Crystal record: NbSnSe3Te (P3m1)

This crystal was modelled from NbWSe3Te (P3m1; itself made from WSe2 by substitution) by replacing W by Sn.

Method
rVV10: plane-wave DFT (VASP), gave the structure
LDA: plane-wave DFT (our DFT code), relaxed for itself

Computing times, on virtual CPUs of a shared Intel Xeon (Granite Rapids) server
Method | k-points | One run
rVV10 (VASP) | 13×13×3 | not given
LDA (our DFT code) | 13×13×3 | 29 s on 1 CPU
One run is the wall time to compute the 6-atom cell from scratch, at fixed geometry with those k-points, plus any analysis of its bands, orbitals and charges, which differs between methods.

A machine-learned potential finds that this structure, once disturbed, distorts and gains at least 108 meV per atom. The density of states is a broadened average over interpolated bands, and can be 20% or more from the value at the Fermi level itself. The geometry comes from the rVV10 functional, which tends to make lattice constants too large, by up to about 3%.

Structure
data_NbSnSe3Te
_symmetry_space_group_name_H-M 'P3m1'
_symmetry_Int_Tables_number 156
_cell_length_a 3.76
_cell_length_b 3.76
_cell_length_c 12.708
_cell_angle_alpha 90
_cell_angle_beta 90
_cell_angle_gamma 120
loop_
_atom_site_label
_atom_site_fract_x
_atom_site_fract_y
_atom_site_fract_z
Se1 0 0 0.8841
Se2 0.3333 0.6667 0.386
Se3 0 0 0.604
Nb1 0 0 0.2651
Te1 0.3333 0.6667 0.1167
Sn1 0.3333 0.6667 0.744

Properties
Property | rVV10 | LDA
Formation energy (eV/atom) | −0.307 | −0.375
Volume per atom (Å³) | 25.93 | 23.07
Density of states at E_F (states/eV per atom) | 0.65 | 0.56

It has no band gap in rVV10, and the states at the Fermi level are mainly Nb d and Se p.